Relaxed structures: CuO

A uniaxial stress strained CuO along [001]. Positive strain is tensile. The atoms and the rest of the lattice relaxed, so that the only stress is the imposed one.

CuO (P42/mmc), -1.2% uniaxial strain along [001], relaxed in PBE (VASP):
{"group": "P4_2/mmc", "cell": {"a": 2.968, "c": 5.099}, "sites": [["Cu", "2c", 0, 0.5, 0], ["O", "2f", 0.5, 0.5, 0.25]]}

CuO (P42/mmc), +1.2% uniaxial strain along [001], relaxed in PBE (VASP):
{"group": "P4_2/mmc", "cell": {"a": 2.937, "c": 5.223}, "sites": [["Cu", "2c", 0, 0.5, 0], ["O", "2f", 0.5, 0.5, 0.25]]}

CuO (P42/mmc), +2.4% uniaxial strain along [001], relaxed in PBE (VASP):
{"group": "P4_2/mmc", "cell": {"a": 2.922, "c": 5.285}, "sites": [["Cu", "2c", 0, 0.5, 0], ["O", "2f", 0.5, 0.5, 0.25]]}

CuO (P42/mmc), +2.4% uniaxial strain along [001], other dimensions held, relaxed in PBE (VASP):
{"group": "P4_2/mmc", "cell": {"a": 2.952, "c": 5.285}, "sites": [["Cu", "2c", 0, 0.5, 0], ["O", "2f", 0.5, 0.5, 0.25]]}
